Relaxed structures: Mn2HfWO8

In Mn2HfWO8, every W atom was replaced by Mo or Te. Each began in the structure of Mn2HfWO8, and the atoms and the lattice relaxed within its symmetry.

Mn2HfWO8 (Cmmm), spin-polarized, relaxed in PBEsol (VASP):
{"group": "Cmmm", "cell": {"a": 6.489, "b": 6.971, "c": 5.972}, "sites": [["Hf", "2b", 0, 0.5, 0], ["Mn", "4k", 0, 0, 0.2492], ["O", "4g", 0.1847, 0, 0], ["O", "4h", 0.1955, 0, 0.5], ["O", "8n", 0, 0.3127, 0.2665], ["W", "2c", 0, 0.5, 0.5]]}

Mn2HfWO8 (Cmmm), spin-polarized, relaxed in r2SCAN (VASP):
{"group": "Cmmm", "cell": {"a": 6.507, "b": 7.008, "c": 6.006}, "sites": [["Hf", "2b", 0, 0.5, 0], ["Mn", "4k", 0, 0, 0.2489], ["O", "4g", 0.1857, 0, 0], ["O", "4h", 0.1963, 0, 0.5], ["O", "8n", 0, 0.3149, 0.2672], ["W", "2c", 0, 0.5, 0.5]]}

Mn2HfWO8 (Cmmm), spin-polarized, relaxed in MS-PBEl (VASP):
{"group": "Cmmm", "cell": {"a": 6.535, "b": 7.145, "c": 6.005}, "sites": [["Hf", "2b", 0, 0.5, 0], ["Mn", "4k", 0, 0, 0.2485], ["O", "4g", 0.1853, 0, 0], ["O", "4h", 0.1949, 0, 0.5], ["O", "8n", 0, 0.3177, 0.2674], ["W", "2c", 0, 0.5, 0.5]]}

Mn2HfMoO8 (Cmmm), spin-polarized, relaxed in r2SCAN (VASP) (doubtful):
{"group": "Cmmm", "cell": {"a": 6.482, "b": 6.505, "c": 6.115}, "sites": [["Hf", "2b", 0, 0.5, 0], ["Mn", "4k", 0, 0, 0.2513], ["Mo", "2c", 0, 0.5, 0.5], ["O", "4g", 0.1859, 0, 0], ["O", "4h", 0.2015, 0, 0.5], ["O", "8n", 0, 0.2974, 0.2606]]}

Mn2HfTeO8 (Cmmm), spin-polarized, relaxed in MS-PBEl (VASP):
{"group": "Cmmm", "cell": {"a": 6.574, "b": 6.64, "c": 6.238}, "sites": [["Hf", "2b", 0, 0.5, 0], ["Mn", "4k", 0, 0, 0.2449], ["O", "4i", 0, 0.1838, 0], ["O", "4j", 0, 0.1785, 0.5], ["O", "8o", 0.2099, 0.5, 0.2437], ["Te", "2c", 0, 0.5, 0.5]]}
